TaW2Mo2C5 (P-6m2)

This crystal was derived from TaW2Mo2C5 (P3m1; itself made from WC by substitution) by rearranging the Mo and W atoms into a pattern of space group P-6m2.

We optimised the atoms and lattice with plane-wave PBEsol in VASP, keeping the symmetry. For comparison we relaxed it with the machine-learned potential PET-MAD-S 1.6.

Computing times, on virtual CPUs of a shared server
Method | k-points | One run
PBEsol (VASP) | 12×12×1 | not given
r2SCAN (GPAW) | 12×12×1 | 24 min on 8 CPUs
PET-MAD-S 1.6 | n/a | under 1 s on 1 CPU
One run is the wall time to compute the 20-atom cell from scratch, at fixed geometry with those k-points, plus any analysis of its bands, orbitals and charges, which differs between methods.

The density of states is a broadened average over interpolated bands, and can be 20% or more from the value at the Fermi level itself. The formation energy's elemental references include diamond-cubic C. The k-mesh alone can make changes of about 3% in the density of states, so its trend here is hardly resolved.

Property | Method and value
Formation energy (eV/atom) | PBEsol gives −0.235, PET-MAD-S 1.6 gives −0.247
Volume per atom (Å³) | PBEsol gives 10.45, PET-MAD-S 1.6 gives 10.69
Bulk modulus (GPa) | PET-MAD-S 1.6 gives 292
Density of states within 0.4 eV of E_F (states/eV per atom) | PBEsol gives 0.29

It has no band gap in PBEsol, and the states at the Fermi level are mainly Mo d, Ta d and W d.

At 0 K, PET-MAD-S 1.6 finds no imaginary vibration in a supercell of 80 atoms.

Hexagonal, P-6m2 (No. 187), with a = 2.919 Å, c = 28.324 Å
C 2i (2/3, 1/3, 0.3029), 2i (2/3, 1/3, 0.1972), 2i (2/3, 1/3, 0.0993), 2i (2/3, 1/3, 0.4014), 1e (2/3, 1/3, 0), 1f (2/3, 1/3, 1/2)
Mo 2g (0, 0, 0.1494), 2g (0, 0, 0.4506)
W 2g (0, 0, 0.3511), 2g (0, 0, 0.0499)
Ta 2g (0, 0, 0.2500)